Relaxed structures: W3Re

Films of W3Re with (010) faces were cut to different thicknesses. Each has the bulk's composition, and bare surfaces. Indices refer to the conventional cell of the ordered crystal (Immm). On the cubic axes of the simpler crystal in which W and Re aren't told apart, (010) is of the type {110}. The in-plane lattice was held at the bulk's, and all atoms relaxed.

The (010) surface of W3Re (Immm), 4.4 Å film, relaxed in r2SCAN (VASP):
8
Lattice="8.9207 0 0 0 3.1511 0 0 0 15.2166" pbc="T T F"
W 4.46 1.576 6.524
W 2.203 0 6.582
W 6.718 0 6.582
Re 0 1.576 6.685
Re 4.46 0 8.532
W 2.258 1.576 8.635
W 6.663 1.576 8.635
W 0 0 8.693

The (010) surface of W3Re (Immm), 4.4 Å film, relaxed in PBEsol (GPAW):
8
Lattice="8.8699 0 0 0 3.1371 0 0 0 15.2166" pbc="T T F"
W 4.435 1.569 6.516
W 2.192 0 6.587
W 6.678 0 6.587
Re 0 1.569 6.696
Re 4.435 0 8.521
W 2.243 1.569 8.63
W 6.627 1.569 8.63
W 0 0 8.701

The (010) surface of W3Re (Immm), 6.6 Å film, relaxed in r2SCAN (VASP):
12
Lattice="8.9207 0 0 0 3.1511 0 0 0 17.4333" pbc="T T F"
W 2.239 0 6.537
W 6.682 0 6.537
W 4.46 1.576 6.528
Re 0 1.576 6.638
W 0 0 8.717
Re 4.46 0 8.717
W 2.252 1.576 8.717
W 6.668 1.576 8.717
Re 0 1.576 10.795
W 2.239 0 10.896
W 6.682 0 10.896
W 4.46 1.576 10.905

The (010) surface of W3Re (Immm), 6.6 Å film, relaxed in PBEsol (GPAW):
12
Lattice="8.8699 0 0 0 3.1371 0 0 0 17.4333" pbc="T T F"
W 2.222 0 6.55
W 6.648 0 6.55
W 4.435 1.569 6.545
Re 0 1.569 6.641
W 0 0 8.717
Re 4.435 0 8.717
W 2.237 1.569 8.717
W 6.633 1.569 8.717
Re 0 1.569 10.793
W 2.222 0 10.884
W 6.648 0 10.884
W 4.435 1.569 10.889

The (010) surface of W3Re (Immm), 8.9 Å film, relaxed in r2SCAN (VASP):
16
Lattice="8.9207 0 0 0 3.1511 0 0 0 19.6499" pbc="T T F"
W 2.218 0 6.509
W 6.703 0 6.509
W 4.46 1.576 6.528
Re 0 1.576 6.623
W 0 0 8.704
Re 4.46 0 8.667
W 2.233 1.576 8.702
W 6.688 1.576 8.702
W 2.227 0 10.948
W 6.694 0 10.948
W 4.46 1.576 10.946
Re 0 1.576 10.983
Re 4.46 0 13.027
W 0 0 13.122
W 2.243 1.576 13.141
W 6.678 1.576 13.141

The (010) surface of W3Re (Immm), 8.9 Å film, relaxed in PBEsol (GPAW):
16
Lattice="8.8699 0 0 0 3.1371 0 0 0 19.6499" pbc="T T F"
W 2.206 0 6.529
W 6.663 0 6.529
W 4.435 1.569 6.544
Re 0 1.569 6.639
W 0 0 8.717
Re 4.435 0 8.671
W 2.219 1.569 8.712
W 6.651 1.569 8.712
W 2.216 0 10.938
W 6.654 0 10.938
W 4.435 1.569 10.933
Re 0 1.569 10.979
Re 4.435 0 13.011
W 0 0 13.106
W 2.228 1.569 13.12
W 6.641 1.569 13.12
